Monoclinic WMoRuCo5 from first principles

This crystal was modelled from WMoRuCo5 (Amm2; itself made from WCo3 by substitution) by rearranging the Mo and W atoms into a pattern of space group C2.

r2SCAN: meta-GGA DFT (our DFT code), gave the structure
HSE06: hybrid DFT (our DFT code), at the r2SCAN geometry
PBEsol: plane-wave DFT (our DFT code), relaxed for itself

Computing times, on virtual CPUs of a shared AMD EPYC server
Method | k-points | One run
r2SCAN (our DFT code) | 5×5×5 | 3.8 min on 2 CPUs
r2SCAN (VASP) | 5×5×5 | not given
PBEsol (our DFT code) | 5×5×5 | 79 s on 4 CPUs
r2SCAN (our DFT code, second run) | 5×5×5 | 3 min on 2 CPUs
HSE06 (our DFT code) | 5×5×5 | 4 min on 16 CPUs
HISS (our DFT code) | 5×5×5 | 4.8 min on 16 CPUs
One run is the wall time to compute the 24-atom cell from scratch, at fixed geometry with those k-points, plus any analysis of its bands, orbitals and charges, which differs between methods.

The properties listed below are for a state with no moment on Co. HSE06 tends to make a metal's bands too wide and its moments too large, so a GGA is often nearer to measurement. The density of states is a broadened average over interpolated bands, and can be 20% or more from the value at the Fermi level itself. The k-mesh alone can make changes of about 3% in the density of states, so its trend here is hardly resolved.

data_WMoRuCo5
_symmetry_space_group_name_H-M 'C2'
_symmetry_Int_Tables_number 5
_cell_length_a 9.676
_cell_length_b 8.904
_cell_length_c 6.572
_cell_angle_alpha 90
_cell_angle_beta 96.54
_cell_angle_gamma 90
loop_
_atom_site_label
_atom_site_fract_x
_atom_site_fract_y
_atom_site_fract_z
Co1 0.2506 0.4217 0.0011
Co2 0.0826 0.4214 0.6653
Co3 0.4161 0.4215 0.332
Co4 0.0859 0.5818 0.1715
Co5 0.2525 0.0816 0.5048
Co6 0.0809 0.0816 0.1614
Co7 0.1665 0.1614 0.8331
Co8 0 0.6613 0.5
Mo1 0 0.332 0
W1 0.3333 0.3315 0.6666
Ru1 0 0.8389 0
Ru2 0.1667 0.3394 0.3324
Mo2 0.3332 0.1612 0.1665
W2 0 0.1616 0.5

At 0 K, the machine-learned potential PET-OMat-S finds no imaginary vibration at the zone centre. In r2SCAN it is unstable against its elements.

Property | r2SCAN | HSE06 | PBEsol
Formation energy (eV/atom) | 0.112 | n/a | −0.093
Volume per atom (Å³) | 11.72 | n/a | 11.61
Density of states within 0.4 eV of E_F (states/eV per atom) | 0.83 | 0.48 | 0.90

It has no band gap in r2SCAN, and the states at the Fermi level are mainly Co d. It has none in HSE06 or HISS either.